Relaxed structures: NaIn2I3

Films of NaIn2I3 with (001) faces were cut to different thicknesses. Each has the bulk's composition, and bare surfaces. Indices refer to the conventional cell of the ordered crystal (Immm). On the cubic axes of the simpler crystal in which Na and In aren't told apart, (001) is of the type {110}. The in-plane lattice was held at the bulk's, and all atoms relaxed.

NaIn2I3 (Immm), relaxed in LDA (SIESTA):
{"group": "Immm", "cell": {"a": 4.578, "b": 6.62, "c": 14.19}, "sites": [["I", "2d", 0, 0.5, 0], ["I", "4j", 0, 0.5, 0.3494], ["In", "4i", 0, 0, 0.3307], ["Na", "2a", 0, 0, 0]]}

The (001) surface of NaIn2I3 (Immm), 7.2 Å film, relaxed in HSE06 (VASP):
6
Lattice="6.8906 0 0 0 4.7627 0 0 0 17.809" pbc="T T F"
In 0 0 6.522
I 3.445 0 6.738
I 0 2.381 8.905
Na 3.445 2.381 8.905
I 3.445 0 11.071
In 0 0 11.287

The (001) surface of NaIn2I3 (Immm), 7.2 Å film, relaxed in PBEsol (GPAW):
6
Lattice="6.7091 0 0 0 4.6679 0 0 0 17.809" pbc="T T F"
In 0 0 6.582
I 3.355 0 6.761
I 0 2.334 8.905
Na 3.355 2.334 8.905
I 3.355 0 11.048
In 0 0 11.228

The (001) surface of NaIn2I3 (Immm), 7.2 Å film, relaxed in r2SCAN (VASP):
6
Lattice="6.848 0 0 0 4.72 0 0 0 17.809" pbc="T T F"
In 0 0 6.515
I 3.424 0 6.752
I 0 2.36 8.905
Na 3.424 2.36 8.905
I 3.424 0 11.057
In 0 0 11.294

The (001) surface of NaIn2I3 (Immm), 7.2 Å film, relaxed in LDA (SIESTA):
6
Lattice="6.621 0 0 0 4.5773 0 0 0 17.809" pbc="T T F"
In 0 0 6.576
I 3.31 0 6.807
I 0 2.289 8.905
Na 3.31 2.289 8.905
I 3.31 0 11.002
In 0 0 11.233

The (001) surface of NaIn2I3 (Immm), 14.3 Å film, relaxed in HSE06 (VASP):
12
Lattice="6.8906 0 0 0 4.7627 0 0 0 24.9676" pbc="T T F"
In 0 0 6.414
I 3.445 0 6.716
I 0 2.381 8.712
Na 3.445 2.381 8.72
I 3.445 0 11.128
In 0 0 11.293
In 3.445 2.381 13.674
I 0 2.381 13.839
Na 0 0 16.248
I 3.445 0 16.256
I 0 2.381 18.252
In 3.445 2.381 18.553

The (001) surface of NaIn2I3 (Immm), 14.3 Å film, relaxed in PBEsol (GPAW):
12
Lattice="6.7091 0 0 0 4.6679 0 0 0 24.9676" pbc="T T F"
In 0 0 6.557
I 3.355 0 6.834
I 0 2.334 8.824
Na 3.355 2.334 8.838
I 3.355 0 11.204
In 0 0 11.311
In 3.355 2.334 13.657
I 0 2.334 13.764
Na 0 0 16.129
I 3.355 0 16.143
I 0 2.334 18.134
In 3.355 2.334 18.411

The (001) surface of NaIn2I3 (Immm), 14.3 Å film, relaxed in r2SCAN (VASP):
12
Lattice="6.848 0 0 0 4.72 0 0 0 24.9676" pbc="T T F"
In 0 0 6.405
I 3.424 0 6.748
I 0 2.36 8.715
Na 3.424 2.36 8.752
I 3.424 0 11.131
In 0 0 11.291
In 3.424 2.36 13.677
I 0 2.36 13.836
Na 0 0 16.216
I 3.424 0 16.253
I 0 2.36 18.22
In 3.424 2.36 18.563

The (001) surface of NaIn2I3 (Immm), 14.3 Å film, relaxed in LDA (SIESTA):
12
Lattice="6.621 0 0 0 4.5773 0 0 0 24.9676" pbc="T T F"
In 0 0 6.602
I 3.31 0 6.916
I 0 2.289 8.884
Na 3.31 2.289 8.887
I 3.31 0 11.162
In 0 0 11.346
In 3.31 2.289 13.622
I 0 2.289 13.805
Na 0 0 16.08
I 3.31 0 16.084
I 0 2.289 18.051
In 3.31 2.289 18.366

The (001) surface of NaIn2I3 (Immm), 21.5 Å film, relaxed in HSE06 (VASP):
18
Lattice="6.8906 0 0 0 4.7627 0 0 0 32.1262" pbc="T T F"
In 0 0 6.279
I 3.445 0 6.53
I 0 2.381 8.598
Na 3.445 2.381 8.556
I 3.445 0 10.932
In 0 0 11.172
In 3.445 2.381 13.566
I 0 2.381 13.816
Na 0 0 16.063
I 3.445 0 16.063
I 0 2.381 18.31
In 3.445 2.381 18.56
In 0 0 20.954
I 3.445 0 21.194
I 0 2.381 23.528
Na 3.445 2.381 23.57
I 3.445 0 25.597
In 0 0 25.847

The (001) surface of NaIn2I3 (Immm), 21.5 Å film, relaxed in PBEsol (GPAW):
18
Lattice="6.7091 0 0 0 4.6679 0 0 0 32.1262" pbc="T T F"
In 0 0 6.572
I 3.355 0 6.8
I 0 2.334 8.85
Na 3.355 2.334 8.819
I 3.355 0 11.137
In 0 0 11.322
In 3.355 2.334 13.645
I 0 2.334 13.843
Na 0 0 16.063
I 3.355 0 16.063
I 0 2.334 18.283
In 3.355 2.334 18.481
In 0 0 20.805
I 3.355 0 20.99
I 0 2.334 23.277
Na 3.355 2.334 23.307
I 3.355 0 25.326
In 0 0 25.555

The (001) surface of NaIn2I3 (Immm), 21.5 Å film, relaxed in r2SCAN (VASP):
18
Lattice="6.848 0 0 0 4.72 0 0 0 32.1262" pbc="T T F"
In 0 0 6.287
I 3.424 0 6.577
I 0 2.36 8.616
Na 3.424 2.36 8.595
I 3.424 0 10.942
In 0 0 11.186
In 3.424 2.36 13.571
I 0 2.36 13.832
Na 0 0 16.063
I 3.424 0 16.063
I 0 2.36 18.294
In 3.424 2.36 18.555
In 0 0 20.94
I 3.424 0 21.184
I 0 2.36 23.51
Na 3.424 2.36 23.531
I 3.424 0 25.55
In 0 0 25.839

The (001) surface of NaIn2I3 (Immm), 21.5 Å film, relaxed in LDA (SIESTA):
18
Lattice="6.621 0 0 0 4.5773 0 0 0 32.1262" pbc="T T F"
In 0 0 6.655
I 3.31 0 6.92
I 0 2.289 8.946
Na 3.31 2.289 8.905
I 3.31 0 11.144
In 0 0 11.398
In 3.31 2.289 13.652
I 0 2.289 13.913
Na 0 0 16.063
I 3.31 0 16.063
I 0 2.289 18.213
In 3.31 2.289 18.474
In 0 0 20.728
I 3.31 0 20.982
I 0 2.289 23.18
Na 3.31 2.289 23.221
I 3.31 0 25.206
In 0 0 25.471
